SnGeBi2Sb2S8 (R3m)

SnGeBi2Sb2S8 was modelled from SnBiSbTe4 (R3m; itself made from SnSb2Te4 by substitution) by replacing Te by S, then replacing 50% of the Sn by Ge in an ordered pattern. Its cell repeats the parent's along one axis only, so it is a superlattice, whose gap and energy can be far from those of a well-mixed alloy.

The DFT code relaxed the cell in rVV10, with the DFT code's soft PAW datasets, plane waves to 420 eV, Gaussian smearing of 0.02 eV.

Computing times, on virtual CPUs of a shared Intel Xeon (Granite Rapids) server
Method | k-points | One run
rVV10 | 4×4×4 | 1.9 min on 1 CPU
One run is the wall time to compute the 14-atom cell from scratch, at fixed geometry with those k-points, plus any analysis of its bands, orbitals and charges, which differs between methods.

Spin-orbit coupling is left out of the properties listed below, though the crystal holds Bi. The formation energy's elemental references include the S8 molecule. The geometry comes from the rVV10 functional, which tends to make lattice constants too large, by up to about 3%.

Trigonal, R3m (No. 160, hexagonal axes), with a = 4.027 Å, c = 75.609 Å
Ge 3a (0, 0, 0.0006)
Sn 3a (0, 0, 0.5006)
Sb 3a (0, 0, 0.2147), 3a (0, 0, 0.7119)
S 3a (0, 0, 0.4325), 3a (0, 0, 0.9352), 3a (0, 0, 0.0635), 3a (0, 0, 0.5661), 3a (0, 0, 0.3539), 3a (0, 0, 0.8566), 3a (0, 0, 0.1442), 3a (0, 0, 0.6470)
Bi 3a (0, 0, 0.2880), 3a (0, 0, 0.7852)

Sn has 6 S at 2.89 to 2.91 Å; Ge has 6 S at 2.77 to 2.79 Å; Bi has 6 S at 2.75 to 3.03 Å.

Band gap (eV): rVV10 gives 0.56
Formation energy (eV/atom): rVV10 gives −0.453
Volume per atom (Å³): rVV10 gives 25.28
Harmonic-mean electron mass (m_e): rVV10 gives 0.259
Harmonic-mean hole mass (m_e): rVV10 gives 0.74

In rVV10 the gap is direct in this ordered cell; the valence edge is mainly S p; the conduction edge is mainly Ge p, Sb p and S s.

At 0 K, rVV10 finds it unstable, with imaginary vibration at the zone centre (down to 53i cm⁻¹).